Relaxed structures: Ni4GeSi

Hydrostatic pressure was applied to Ni4GeSi. The atoms and the lattice relaxed at each pressure.

Ni4GeSi (P-6m2), at 2.5 GPa, relaxed in PBEsol (VASP):
{"group": "P-6m2", "cell": {"a": 3.91, "c": 4.944}, "sites": [["Ge", "1d", "1/3", "2/3", 0.5], ["Ni", "1c", "1/3", "2/3", 0], ["Ni", "1f", "2/3", "1/3", 0.5], ["Ni", "2g", 0, 0, 0.2458], ["Si", "1e", "2/3", "1/3", 0]]}

Ni4GeSi (P-6m2), at 5 GPa, relaxed in PBEsol (VASP):
{"group": "P-6m2", "cell": {"a": 3.897, "c": 4.922}, "sites": [["Ge", "1d", "1/3", "2/3", 0.5], ["Ni", "1c", "1/3", "2/3", 0], ["Ni", "1f", "2/3", "1/3", 0.5], ["Ni", "2g", 0, 0, 0.2459], ["Si", "1e", "2/3", "1/3", 0]]}

Ni4GeSi (P-6m2), at 7.5 GPa, relaxed in PBEsol (VASP):
{"group": "P-6m2", "cell": {"a": 3.885, "c": 4.901}, "sites": [["Ge", "1d", "1/3", "2/3", 0.5], ["Ni", "1c", "1/3", "2/3", 0], ["Ni", "1f", "2/3", "1/3", 0.5], ["Ni", "2g", 0, 0, 0.246], ["Si", "1e", "2/3", "1/3", 0]]}
